Relaxed structures: Ga2Al2PAs3

In Ga2Al2PAs3, one As atom in 12 (site 1 of 2) was replaced by Si or Te. All runs used one cell of 32 atoms, in which the atoms and the lattice relaxed.

Ga2Al2PAs3 (Fmm2), relaxed in r2SCAN+D3(BJ)-ATM:
{"group": "Fmm2", "cell": {"a": 7.923, "b": 7.928, "c": 11.183}, "sites": [["Al", "8c", 0, 0.2439, 0.2522], ["As", "4a", 0, 0, 0.8743], ["As", "8b", 0.25, 0.25, 0.1252], ["Ga", "8d", 0.2443, 0, 0.4979], ["P", "4a", 0, 0, 0.375]]}

Ga2Al2PAs3 (Fmm2), relaxed in HSE06:
{"group": "Fmm2", "cell": {"a": 7.964, "b": 7.964, "c": 11.248}, "sites": [["Al", "8d", 0.2438, 0, 0.2522], ["As", "4a", 0, 0, 0.8743], ["As", "8b", 0.25, 0.25, 0.1254], ["Ga", "8c", 0, 0.2442, 0.4979], ["P", "4a", 0, 0, 0.3748]]}

Si substituting for As (site 1 of 2) in Ga2Al2PAs3 (Fmm2), 1 in 12, relaxed in r2SCAN:
{"group": "Imm2", "cell": {"a": 7.908, "b": 15.925, "c": 11.282}, "sites": [["Al", "4c", 0.2439, 0.5, 0.7514], ["Al", "4c", 0.2465, 0, 0.7507], ["Al", "8e", 0.2431, 0.2504, 0.2528], ["As", "2a", 0, 0, 0.3748], ["As", "4d", 0, 0.2494, 0.875], ["As", "8e", 0.2489, 0.3743, 0.6264], ["As", "8e", 0.2489, 0.1252, 0.6248], ["Ga", "4d", 0, 0.1219, 0.9992], ["Ga", "4d", 0, 0.1285, 0.4958], ["Ga", "4d", 0, 0.3757, 0.4946], ["Ga", "4d", 0, 0.3775, 0.9974], ["P", "2a", 0, 0, 0.8764], ["P", "2b", 0, 0.5, 0.8755], ["P", "4d", 0, 0.2509, 0.3762], ["Si", "2b", 0, 0.5, 0.3769]]}

Si substituting for As (site 1 of 2) in Ga2Al2PAs3 (Fmm2), 1 in 12, relaxed in PBEsol:
{"group": "Imm2", "cell": {"a": 7.894, "b": 15.904, "c": 11.267}, "sites": [["Al", "4c", 0.2436, 0, 0.2487], ["Al", "4c", 0.2465, 0.5, 0.2489], ["Al", "8e", 0.2427, 0.2496, 0.7472], ["As", "2b", 0, 0.5, 0.625], ["As", "4d", 0, 0.2507, 0.1247], ["As", "8e", 0.2487, 0.1257, 0.3739], ["As", "8e", 0.2488, 0.3749, 0.3754], ["Ga", "4d", 0, 0.1225, 0.0026], ["Ga", "4d", 0, 0.1243, 0.5057], ["Ga", "4d", 0, 0.3714, 0.5044], ["Ga", "4d", 0, 0.3783, 0.0009], ["P", "2a", 0, 0, 0.1241], ["P", "2b", 0, 0.5, 0.1235], ["P", "4d", 0, 0.249, 0.6233], ["Si", "2a", 0, 0, 0.6232]]}

Si substituting for As (site 1 of 2) in Ga2Al2PAs3 (Fmm2), 1 in 12, relaxed in r2SCAN+D3(BJ)-ATM:
{"group": "Imm2", "cell": {"a": 7.878, "b": 15.869, "c": 11.242}, "sites": [["Al", "4c", 0.2439, 0.5, 0.7514], ["Al", "4c", 0.2466, 0, 0.7507], ["Al", "8e", 0.2431, 0.2504, 0.2528], ["As", "2a", 0, 0, 0.3749], ["As", "4d", 0, 0.2494, 0.8751], ["As", "8e", 0.2489, 0.3743, 0.6263], ["As", "8e", 0.249, 0.1252, 0.6248], ["Ga", "4d", 0, 0.1219, 0.9992], ["Ga", "4d", 0, 0.1285, 0.4958], ["Ga", "4d", 0, 0.3756, 0.4946], ["Ga", "4d", 0, 0.3775, 0.9974], ["P", "2a", 0, 0, 0.8764], ["P", "2b", 0, 0.5, 0.8756], ["P", "4d", 0, 0.2509, 0.3763], ["Si", "2b", 0, 0.5, 0.3769]]}

Te substituting for As (site 1 of 2) in Ga2Al2PAs3 (Fmm2), 1 in 12, relaxed in r2SCAN:
{"group": "Imm2", "cell": {"a": 8.059, "b": 16.011, "c": 11.21}, "sites": [["Al", "4c", 0.2244, 0.5, 0.258], ["Al", "4c", 0.2432, 0, 0.247], ["Al", "8e", 0.2442, 0.2492, 0.7465], ["As", "2b", 0, 0.5, 0.6276], ["As", "4d", 0, 0.2497, 0.1265], ["As", "8e", 0.2461, 0.3744, 0.8725], ["As", "8e", 0.249, 0.3738, 0.3774], ["Ga", "4d", 0, 0.1218, 0.0029], ["Ga", "4d", 0, 0.1406, 0.4883], ["Ga", "4d", 0, 0.3728, 0.5044], ["Ga", "4d", 0, 0.3766, 0.0023], ["P", "2a", 0, 0, 0.1259], ["P", "2b", 0, 0.5, 0.1235], ["P", "4d", 0, 0.2511, 0.6269], ["Te", "2a", 0, 0, 0.6243]]}

Te substituting for As (site 1 of 2) in Ga2Al2PAs3 (Fmm2), 1 in 12, relaxed in PBEsol:
{"group": "Imm2", "cell": {"a": 8.044, "b": 15.972, "c": 11.202}, "sites": [["Al", "4c", 0.2241, 0, 0.7422], ["Al", "4c", 0.2429, 0.5, 0.7534], ["Al", "8e", 0.2439, 0.2508, 0.2536], ["As", "2a", 0, 0, 0.3725], ["As", "4d", 0, 0.2504, 0.8736], ["As", "8e", 0.2458, 0.1255, 0.1272], ["As", "8e", 0.2491, 0.1264, 0.6222], ["Ga", "4d", 0, 0.1235, 0.9974], ["Ga", "4d", 0, 0.1272, 0.4956], ["Ga", "4d", 0, 0.3596, 0.5115], ["Ga", "4d", 0, 0.3783, 0.997], ["P", "2a", 0, 0, 0.8773], ["P", "2b", 0, 0.5, 0.8744], ["P", "4d", 0, 0.2488, 0.3733], ["Te", "2b", 0, 0.5, 0.3758]]}

Te substituting for As (site 1 of 2) in Ga2Al2PAs3 (Fmm2), 1 in 12, relaxed in r2SCAN+D3(BJ)-ATM:
{"group": "Imm2", "cell": {"a": 8.03, "b": 15.952, "c": 11.165}, "sites": [["Al", "4c", 0.2244, 0, 0.742], ["Al", "4c", 0.2432, 0.5, 0.7531], ["Al", "8e", 0.2442, 0.2508, 0.2534], ["As", "2a", 0, 0, 0.3724], ["As", "4d", 0, 0.2503, 0.8736], ["As", "8e", 0.2461, 0.1256, 0.1274], ["As", "8e", 0.249, 0.1263, 0.6225], ["Ga", "4d", 0, 0.1234, 0.9977], ["Ga", "4d", 0, 0.1272, 0.4956], ["Ga", "4d", 0, 0.3595, 0.5117], ["Ga", "4d", 0, 0.3782, 0.9971], ["P", "2a", 0, 0, 0.8767], ["P", "2b", 0, 0.5, 0.8741], ["P", "4d", 0, 0.2489, 0.3731], ["Te", "2b", 0, 0.5, 0.3757]]}

Te substituting for As (site 1 of 2) in Ga2Al2PAs3 (Fmm2), 1 in 12, relaxed in HSE06:
{"group": "Imm2", "cell": {"a": 8.037, "b": 15.978, "c": 11.306}, "sites": [["Al", "4c", 0.2245, 0, 0.7416], ["Al", "4c", 0.2431, 0.5, 0.7531], ["Al", "8e", 0.2439, 0.2508, 0.2533], ["As", "2a", 0, 0, 0.3725], ["As", "4d", 0, 0.2503, 0.8733], ["As", "8e", 0.246, 0.1255, 0.1276], ["As", "8e", 0.2492, 0.1263, 0.6228], ["Ga", "4d", 0, 0.1234, 0.9976], ["Ga", "4d", 0, 0.1272, 0.4959], ["Ga", "4d", 0, 0.3596, 0.5117], ["Ga", "4d", 0, 0.3783, 0.9971], ["P", "2a", 0, 0, 0.8762], ["P", "2b", 0, 0.5, 0.8739], ["P", "4d", 0, 0.2489, 0.3732], ["Te", "2b", 0, 0.5, 0.3752]]}
